Relaxed structures: HfGeSi2O8

Biaxial strain was applied to HfGeSi2O8 in the (0001) plane. Positive strain is tensile. Indices refer to the conventional cell of the ordered crystal (P3). The atoms and the rest of the lattice relaxed, so that the only stress is the imposed one.

HfGeSi2O8 (P3), unstable to distortion according to a learned potential, relaxed in TPSS (VASP):
{"group": "P3", "cell": {"a": 5.341, "c": 9.289}, "sites": [["Ge", "1a", 0, 0, 0.0644], ["Hf", "1b", "1/3", "2/3", 0.5639], ["O", "1a", 0, 0, 0.2505], ["O", "1b", "1/3", "2/3", 0.7735], ["O", "3d", 0.0374, 0.7354, 0.4861], ["O", "3d", 0.092, 0.3464, 0.0057], ["Si", "1a", 0, 0, 0.4241], ["Si", "1b", "1/3", "2/3", 0.948]]}

HfGeSi2O8 (P3), -1.6% biaxial strain in the (0001) plane, relaxed in r2SCAN (VASP):
{"group": "P3", "cell": {"a": 5.195, "c": 9.292}, "sites": [["Ge", "1a", 0, 0, 0.0658], ["Hf", "1b", "1/3", "2/3", 0.5652], ["O", "1a", 0, 0, 0.2507], ["O", "1b", "1/3", "2/3", 0.7738], ["O", "3d", 0.0214, 0.7203, 0.4857], ["O", "3d", 0.074, 0.3465, 0.0057], ["Si", "1a", 0, 0, 0.4231], ["Si", "1b", "1/3", "2/3", 0.9473]]}

HfGeSi2O8 (P3), -1.6% biaxial strain in the (0001) plane, relaxed in PBEsol (VASP):
{"group": "P3", "cell": {"a": 5.209, "c": 9.308}, "sites": [["Ge", "1a", 0, 0, 0.0655], ["Hf", "1b", "1/3", "2/3", 0.5651], ["O", "1a", 0, 0, 0.2504], ["O", "1b", "1/3", "2/3", 0.7732], ["O", "3d", 0.022, 0.7199, 0.486], ["O", "3d", 0.0723, 0.3461, 0.0058], ["Si", "1a", 0, 0, 0.4233], ["Si", "1b", "1/3", "2/3", 0.9472]]}

HfGeSi2O8 (P3), -0.8% biaxial strain in the (0001) plane, relaxed in r2SCAN (VASP):
{"group": "P3", "cell": {"a": 5.237, "c": 9.269}, "sites": [["Ge", "1a", 0, 0, 0.0654], ["Hf", "1b", "1/3", "2/3", 0.5646], ["O", "1a", 0, 0, 0.2507], ["O", "1b", "1/3", "2/3", 0.7736], ["O", "3d", 0.0265, 0.7253, 0.4859], ["O", "3d", 0.0807, 0.3464, 0.0057], ["Si", "1a", 0, 0, 0.4236], ["Si", "1b", "1/3", "2/3", 0.9475]]}

HfGeSi2O8 (P3), -0.8% biaxial strain in the (0001) plane, relaxed in PBEsol (VASP):
{"group": "P3", "cell": {"a": 5.252, "c": 9.287}, "sites": [["Ge", "1a", 0, 0, 0.065], ["Hf", "1b", "1/3", "2/3", 0.5646], ["O", "1a", 0, 0, 0.2503], ["O", "1b", "1/3", "2/3", 0.7731], ["O", "3d", 0.0274, 0.7251, 0.4862], ["O", "3d", 0.0789, 0.346, 0.0057], ["Si", "1a", 0, 0, 0.4237], ["Si", "1b", "1/3", "2/3", 0.9475]]}

HfGeSi2O8 (P3), +0.8% biaxial strain in the (0001) plane, relaxed in r2SCAN (VASP):
{"group": "P3", "cell": {"a": 5.322, "c": 9.227}, "sites": [["Ge", "1a", 0, 0, 0.0645], ["Hf", "1b", "1/3", "2/3", 0.5635], ["O", "1a", 0, 0, 0.2506], ["O", "1b", "1/3", "2/3", 0.7732], ["O", "3d", 0.0376, 0.7359, 0.4862], ["O", "3d", 0.0952, 0.3461, 0.0057], ["Si", "1a", 0, 0, 0.4244], ["Si", "1b", "1/3", "2/3", 0.948]]}

HfGeSi2O8 (P3), +0.8% biaxial strain in the (0001) plane, relaxed in PBEsol (VASP):
{"group": "P3", "cell": {"a": 5.336, "c": 9.245}, "sites": [["Ge", "1a", 0, 0, 0.0642], ["Hf", "1b", "1/3", "2/3", 0.5635], ["O", "1a", 0, 0, 0.2503], ["O", "1b", "1/3", "2/3", 0.7727], ["O", "3d", 0.0387, 0.7359, 0.4865], ["O", "3d", 0.0933, 0.3457, 0.0057], ["Si", "1a", 0, 0, 0.4245], ["Si", "1b", "1/3", "2/3", 0.9481]]}

HfGeSi2O8 (P3), +1.6% biaxial strain in the (0001) plane, relaxed in r2SCAN (VASP):
{"group": "P3", "cell": {"a": 5.364, "c": 9.208}, "sites": [["Ge", "1a", 0, 0, 0.0641], ["Hf", "1b", "1/3", "2/3", 0.563], ["O", "1a", 0, 0, 0.2506], ["O", "1b", "1/3", "2/3", 0.7731], ["O", "3d", 0.0435, 0.7415, 0.4864], ["O", "3d", 0.1034, 0.3459, 0.0056], ["Si", "1a", 0, 0, 0.4248], ["Si", "1b", "1/3", "2/3", 0.9483]]}

HfGeSi2O8 (P3), +1.6% biaxial strain in the (0001) plane, relaxed in PBEsol (VASP):
{"group": "P3", "cell": {"a": 5.379, "c": 9.227}, "sites": [["Ge", "1a", 0, 0, 0.0638], ["Hf", "1b", "1/3", "2/3", 0.5631], ["O", "1a", 0, 0, 0.2502], ["O", "1b", "1/3", "2/3", 0.7727], ["O", "3d", 0.045, 0.7419, 0.4866], ["O", "3d", 0.1011, 0.3456, 0.0057], ["Si", "1a", 0, 0, 0.4248], ["Si", "1b", "1/3", "2/3", 0.9484]]}

HfGeSi2O8 (P3), +1.6% biaxial strain in the (0001) plane, relaxed in TPSS (VASP):
{"group": "P3", "cell": {"a": 5.426, "c": 9.248}, "sites": [["Ge", "1a", 0, 0, 0.0636], ["Hf", "1b", "1/3", "2/3", 0.563], ["O", "1a", 0, 0, 0.2504], ["O", "1b", "1/3", "2/3", 0.7732], ["O", "3d", 0.0497, 0.7472, 0.4864], ["O", "3d", 0.108, 0.3461, 0.0057], ["Si", "1a", 0, 0, 0.4248], ["Si", "1b", "1/3", "2/3", 0.9486]]}

HfGeSi2O8 (P3), +1.6% biaxial strain in the (0001) plane, other dimensions held, relaxed in r2SCAN (VASP):
{"group": "P3", "cell": {"a": 5.364, "c": 9.247}, "sites": [["Ge", "1a", 0, 0, 0.0646], ["Hf", "1b", "1/3", "2/3", 0.5638], ["O", "1a", 0, 0, 0.2506], ["O", "1b", "1/3", "2/3", 0.7735], ["O", "3d", 0.0456, 0.743, 0.486], ["O", "3d", 0.1044, 0.3458, 0.0057], ["Si", "1a", 0, 0, 0.4242], ["Si", "1b", "1/3", "2/3", 0.9482]]}

HfGeSi2O8 (P3), +1.6% biaxial strain in the (0001) plane, other dimensions held, relaxed in PBEsol (VASP):
{"group": "P3", "cell": {"a": 5.379, "c": 9.266}, "sites": [["Ge", "1a", 0, 0, 0.0642], ["Hf", "1b", "1/3", "2/3", 0.5639], ["O", "1a", 0, 0, 0.2501], ["O", "1b", "1/3", "2/3", 0.7731], ["O", "3d", 0.0471, 0.7434, 0.4863], ["O", "3d", 0.102, 0.3455, 0.0058], ["Si", "1a", 0, 0, 0.4242], ["Si", "1b", "1/3", "2/3", 0.9482]]}
